Relaxed structures: MgTiF6

In MgTiF6, every Ti atom was replaced by Ge or Zr. Each began in the structure of MgTiF6, and the atoms and the lattice relaxed within its symmetry.

MgTiF6 (Fm-3m), relaxed in SOGGA (VASP):
{"group": "Fm-3m", "cell": {"a": 7.692}, "sites": [["F", "24e", 0, 0, 0.2572], ["Mg", "4a", 0, 0, 0], ["Ti", "4b", 0, 0, 0.5]]}

MgGeF6 (Fm-3m), unstable to distortion according to a learned potential, relaxed in PBEsol (our DFT code):
{"group": "Fm-3m", "cell": {"a": 7.574}, "sites": [["F", "24e", 0, 0, 0.2619], ["Ge", "4b", 0, 0, 0.5], ["Mg", "4a", 0, 0, 0]]}

MgGeF6 (Fm-3m), unstable to distortion according to a learned potential, relaxed in SOGGA (VASP):
{"group": "Fm-3m", "cell": {"a": 7.554}, "sites": [["F", "24e", 0, 0, 0.2614], ["Ge", "4b", 0, 0, 0.5], ["Mg", "4a", 0, 0, 0]]}

MgZrF6 (Fm-3m), relaxed in r2SCAN (our DFT code):
{"group": "Fm-3m", "cell": {"a": 7.98}, "sites": [["F", "24e", 0, 0, 0.2479], ["Mg", "4a", 0, 0, 0], ["Zr", "4b", 0, 0, 0.5]]}

MgZrF6 (Fm-3m), relaxed in SOGGA (VASP):
{"group": "Fm-3m", "cell": {"a": 7.974}, "sites": [["F", "24e", 0, 0, 0.2483], ["Mg", "4a", 0, 0, 0], ["Zr", "4b", 0, 0, 0.5]]}

MgGeF6 (Fm-3m), held on the lattice of MgTiF6, relaxed in r2SCAN (our DFT code):
{"group": "Fm-3m", "cell": {"a": 7.688}, "sites": [["F", "24e", 0, 0, 0.2646], ["Ge", "4b", 0, 0, 0.5], ["Mg", "4a", 0, 0, 0]]}

MgGeF6 (Fm-3m), held on the lattice of MgTiF6, relaxed in PBEsol (our DFT code):
{"group": "Fm-3m", "cell": {"a": 7.705}, "sites": [["F", "24e", 0, 0, 0.264], ["Ge", "4b", 0, 0, 0.5], ["Mg", "4a", 0, 0, 0]]}

MgGeF6 (Fm-3m), held on the lattice of MgTiF6, relaxed in SOGGA (VASP):
{"group": "Fm-3m", "cell": {"a": 7.692}, "sites": [["F", "24e", 0, 0, 0.2636], ["Ge", "4b", 0, 0, 0.5], ["Mg", "4a", 0, 0, 0]]}
